Relaxed structures: AgCu8

Films of AgCu8 with (0001) faces were cut to different thicknesses. Each has the bulk's composition, and bare surfaces. Indices refer to the conventional cell of the ordered crystal (R-3). On the cubic axes of the simpler crystal in which Cu and Ag aren't told apart, (0001) is of the type {111}. The in-plane lattice was held at the bulk's, and all atoms relaxed.

The (0001) surface of AgCu8 (R-3), 6.3 Å film, relaxed in r2SCAN:
9
Lattice="4.4789 0 0 -2.2395 3.8789 0 0 0 17.2378" pbc="T T F"
Cu 1.469 0.042 6.517
Cu 3.708 1.251 6.517
Cu 1.541 2.586 6.517
Cu 0 0 8.619
Cu 2.239 1.293 8.619
Ag 0 2.586 8.619
Cu 3.01 0.042 10.721
Cu 0.771 1.251 10.721
Cu 2.938 2.586 10.721

The (0001) surface of AgCu8 (R-3), 6.3 Å film, relaxed in PBEsol:
9
Lattice="4.458 0 0 -2.229 3.8607 0 0 0 17.2378" pbc="T T F"
Cu 1.464 0.037 6.525
Cu 3.693 1.25 6.525
Cu 1.529 2.574 6.525
Cu 0 0 8.619
Cu 2.229 1.287 8.619
Ag 0 2.574 8.619
Cu 2.994 0.037 10.713
Cu 0.765 1.25 10.713
Cu 2.929 2.574 10.713

The (0001) surface of AgCu8 (R-3), 18.8 Å film, relaxed in r2SCAN:
27
Lattice="4.4789 0 0 -2.2395 3.8789 0 0 0 29.7467" pbc="T T F"
Cu 1.468 0.043 6.489
Cu 3.708 1.25 6.489
Cu 1.543 2.586 6.489
Cu 0 0 8.597
Cu 2.239 1.293 8.597
Ag 0 2.586 8.598
Cu 3.003 0.036 10.721
Cu 0.769 1.26 10.721
Cu 2.946 2.582 10.721
Cu -0.709 1.298 12.742
Cu 1.47 2.616 12.742
Cu -0.761 3.844 12.742
Cu 0 0 14.871
Ag 2.239 1.293 14.873
Cu 0 2.586 14.876
Cu 0.709 1.288 17.005
Cu -1.478 2.621 17.005
Cu 0.769 3.848 17.005
Cu 1.533 0.004 19.026
Cu 3.71 1.326 19.026
Cu 1.476 2.55 19.026
Ag 0 0 21.149
Cu 2.239 1.293 21.15
Cu 0 2.586 21.15
Cu 2.936 0 23.258
Cu 0.771 1.336 23.258
Cu -1.468 2.543 23.258

The (0001) surface of AgCu8 (R-3), 18.8 Å film, relaxed in PBEsol:
27
Lattice="4.458 0 0 -2.229 3.8607 0 0 0 29.7467" pbc="T T F"
Cu 1.463 0.038 6.523
Cu 3.693 1.248 6.523
Cu 1.531 2.574 6.523
Cu 0 0 8.623
Cu 2.229 1.287 8.624
Ag 0 2.574 8.624
Cu 2.988 0.033 10.737
Cu 0.764 1.257 10.737
Cu 2.936 2.571 10.737
Cu -0.708 1.291 12.753
Cu 1.465 2.602 12.753
Cu -0.757 3.829 12.753
Cu 0 0 14.871
Ag 2.229 1.287 14.873
Cu 0 2.574 14.876
Cu 0.708 1.283 16.994
Cu -1.472 2.606 16.994
Cu 0.764 3.833 16.994
Cu 1.522 0.003 19.009
Cu 3.694 1.317 19.009
Cu 1.47 2.541 19.009
Ag 0 0 21.122
Cu 2.229 1.287 21.123
Cu 0 2.574 21.124
Cu 2.927 0 23.224
Cu 0.765 1.326 23.224
Cu -1.463 2.535 23.224
